Relaxed structures: GeBi3SbSe7

One point defect at a time was put into GeBi3SbSe7: Sb-on-Se antisite (site 5 of 7); Ge-on-Se antisite (site 7 of 7); Sb interstitial. The perfect cell has 36 atoms. Its lattice was held, and the atoms relaxed.

A neutral Sb-on-Se antisite (site 5 of 7) in GeBi3SbSe7 (P3m1), 36-atom cell, relaxed in r2SCAN+rVV10:
{"group": "P31m", "cell": {"a": 7.082, "c": 22.728}, "sites": [["Bi", "1a", 0, 0, 0.1548], ["Bi", "1a", 0, 0, 0.4176], ["Bi", "2b", "1/3", "2/3", 0.1556], ["Bi", "2b", "1/3", "2/3", 0.4171], ["Bi", "3c", 0, 0.6721, 0.8415], ["Ge", "3c", 0, 0.3388, 0.9992], ["Sb", "1a", 0, 0, 0.9336], ["Sb", "3c", 0, 0.6669, 0.5851], ["Se", "1a", 0, 0, 0.6517], ["Se", "2b", "1/3", "2/3", 0.6518], ["Se", "2b", "1/3", "2/3", 0.9319], ["Se", "3c", 0, 0.3261, 0.7713], ["Se", "3c", 0, 0.3335, 0.5036], ["Se", "3c", 0, 0.3387, 0.2254], ["Se", "3c", 0, 0.6675, 0.3473], ["Se", "3c", 0, 0.6753, 0.0698]]}

A neutral Sb-on-Se antisite (site 5 of 7) in GeBi3SbSe7 (P3m1), 36-atom cell, relaxed in rVV10:
{"group": "P31m", "cell": {"a": 7.243, "c": 22.595}, "sites": [["Bi", "1a", 0, 0, 0.1591], ["Bi", "1a", 0, 0, 0.4157], ["Bi", "2b", "1/3", "2/3", 0.1597], ["Bi", "2b", "1/3", "2/3", 0.4152], ["Bi", "3c", 0, 0.6726, 0.8375], ["Ge", "3c", 0, 0.3414, 0.9991], ["Sb", "1a", 0, 0, 0.9318], ["Sb", "3c", 0, 0.6669, 0.5868], ["Se", "1a", 0, 0, 0.6551], ["Se", "2b", "1/3", "2/3", 0.6549], ["Se", "2b", "1/3", "2/3", 0.9293], ["Se", "3c", 0, 0.3274, 0.7658], ["Se", "3c", 0, 0.3335, 0.5033], ["Se", "3c", 0, 0.337, 0.2312], ["Se", "3c", 0, 0.6676, 0.3439], ["Se", "3c", 0, 0.6732, 0.0725]]}

A neutral Ge-on-Se antisite (site 7 of 7) in GeBi3SbSe7 (P3m1), 36-atom cell, relaxed in r2SCAN+rVV10:
{"group": "P31m", "cell": {"a": 7.082, "c": 22.728}, "sites": [["Bi", "1a", 0, 0, 0.8437], ["Bi", "2b", "1/3", "2/3", 0.8447], ["Bi", "3c", 0, 0.3265, 0.4114], ["Bi", "3c", 0, 0.3305, 0.1577], ["Ge", "1a", 0, 0, 0.3386], ["Ge", "3c", 0, 0.6598, 0.0009], ["Sb", "1a", 0, 0, 0.5802], ["Sb", "2b", "1/3", "2/3", 0.5832], ["Se", "1a", 0, 0, 0.073], ["Se", "2b", "1/3", "2/3", 0.0697], ["Se", "2b", "1/3", "2/3", 0.3453], ["Se", "3c", 0, 0.3359, 0.9329], ["Se", "3c", 0, 0.3367, 0.6499], ["Se", "3c", 0, 0.6679, 0.775], ["Se", "3c", 0, 0.6713, 0.5037], ["Se", "3c", 0, 0.6727, 0.2282]]}

A neutral Ge-on-Se antisite (site 7 of 7) in GeBi3SbSe7 (P3m1), 36-atom cell, relaxed in rVV10:
{"group": "P31m", "cell": {"a": 7.243, "c": 22.595}, "sites": [["Bi", "1a", 0, 0, 0.8388], ["Bi", "2b", "1/3", "2/3", 0.8399], ["Bi", "3c", 0, 0.327, 0.411], ["Bi", "3c", 0, 0.3304, 0.1604], ["Ge", "1a", 0, 0, 0.3349], ["Ge", "3c", 0, 0.6588, 0.9998], ["Sb", "1a", 0, 0, 0.5842], ["Sb", "2b", "1/3", "2/3", 0.5857], ["Se", "1a", 0, 0, 0.0748], ["Se", "2b", "1/3", "2/3", 0.071], ["Se", "2b", "1/3", "2/3", 0.3439], ["Se", "3c", 0, 0.335, 0.6546], ["Se", "3c", 0, 0.3358, 0.9302], ["Se", "3c", 0, 0.6677, 0.5045], ["Se", "3c", 0, 0.6678, 0.7688], ["Se", "3c", 0, 0.6747, 0.2328]]}

A neutral Sb interstitial in GeBi3SbSe7 (P3m1), 36-atom cell, relaxed in r2SCAN+rVV10:
{"group": "P31m", "cell": {"a": 7.082, "c": 22.728}, "sites": [["Bi", "1a", 0, 0, 0.1435], ["Bi", "1a", 0, 0, 0.451], ["Bi", "2b", "1/3", "2/3", 0.1458], ["Bi", "2b", "1/3", "2/3", 0.4195], ["Bi", "3c", 0, 0.6669, 0.8401], ["Ge", "3c", 0, 0.3338, 0.9926], ["Sb", "1a", 0, 0, 0.3222], ["Sb", "3c", 0, 0.6661, 0.5948], ["Se", "1a", 0, 0, 0.6597], ["Se", "1a", 0, 0, 0.9251], ["Se", "2b", "1/3", "2/3", 0.6593], ["Se", "2b", "1/3", "2/3", 0.9256], ["Se", "3c", 0, 0.3301, 0.2147], ["Se", "3c", 0, "1/3", 0.771], ["Se", "3c", 0, 0.3512, 0.512], ["Se", "3c", 0, 0.6044, 0.3432], ["Se", "3c", 0, 0.6649, 0.06]]}

A neutral Sb interstitial in GeBi3SbSe7 (P3m1), 36-atom cell, relaxed in rVV10:
{"group": "P31m", "cell": {"a": 7.243, "c": 22.595}, "sites": [["Bi", "1a", 0, 0, 0.1452], ["Bi", "1a", 0, 0, 0.4517], ["Bi", "2b", "1/3", "2/3", 0.1485], ["Bi", "2b", "1/3", "2/3", 0.4199], ["Bi", "3c", 0, 0.6666, 0.8369], ["Ge", "3c", 0, 0.3333, 0.992], ["Sb", "1a", 0, 0, 0.3195], ["Sb", "3c", 0, 0.6661, 0.5968], ["Se", "1a", 0, 0, 0.662], ["Se", "1a", 0, 0, 0.9233], ["Se", "2b", "1/3", "2/3", 0.6621], ["Se", "2b", "1/3", "2/3", 0.9234], ["Se", "3c", 0, 0.331, 0.2184], ["Se", "3c", 0, 0.3337, 0.7665], ["Se", "3c", 0, 0.351, 0.5113], ["Se", "3c", 0, 0.6088, 0.3426], ["Se", "3c", 0, 0.6648, 0.0614]]}
